Relaxed structures: Mo3S5Se

Sheets with different numbers of layers were taken from layered Mo3S5Se, stacked as in the bulk. Each sheet stands free in vacuum, and its atoms and in-plane lattice relaxed.

Mo3S5Se (Cm), relaxed in PBE+D3(BJ) (VASP):
{"group": "Cm", "cell": {"a": 12.246, "b": 3.174, "c": 9.514, "beta": 121.07}, "sites": [["Mo", "2a", 0.1669, 0.5, 0.3363], ["Mo", "2a", 0.3306, 0, 0.6671], ["Mo", "2a", 0.4969, 0.5, 0.998], ["S", "2a", 0.0557, 0.5, 0.859], ["S", "2a", 0.1606, 0.5, 0.5842], ["S", "2a", 0.3273, 0, 0.9169], ["S", "2a", 0.3917, 0.5, 0.5306], ["S", "2a", 0.498, 0.5, 0.251], ["Se", "2a", 0.2362, 0, 0.191]]}

A sheet of Mo3S5Se (Cm), 1 layer, relaxed in PBE+D3(BJ) (VASP):
9
Lattice="3.1738 0 0 -1.5869 8.2385 0 0 0 16.2976" pbc="T T F"
Se 1.587 6.411 6.488
S 1.587 0.938 6.672
S 0 3.636 6.678
Mo 0 0.019 8.222
Mo 1.587 2.745 8.246
Mo 0 5.474 8.217
S 1.587 0.91 9.797
S 0 3.666 9.803
S 1.587 6.408 9.755

A sheet of Mo3S5Se (Cm), 2 layers, relaxed in PBE+D3(BJ) (VASP):
18
Lattice="3.1734 0 0 -1.5867 8.2377 0 0 0 22.3536" pbc="T T F"
Se 1.587 6.413 6.471
S 1.587 0.937 6.659
S 0 3.635 6.658
Mo 0 0.019 8.211
Mo 1.587 2.748 8.228
Mo 0 5.472 8.197
S 1.587 6.399 9.731
S 1.587 0.918 9.78
S 0 3.667 9.785
Se 0 7.308 12.572
S 0 1.837 12.743
S 1.587 4.541 12.749
Mo 1.587 0.921 14.295
Mo 0 3.646 14.313
Mo 1.587 6.373 14.295
S 0 7.31 15.831
S 0 1.813 15.867
S 1.587 4.562 15.873
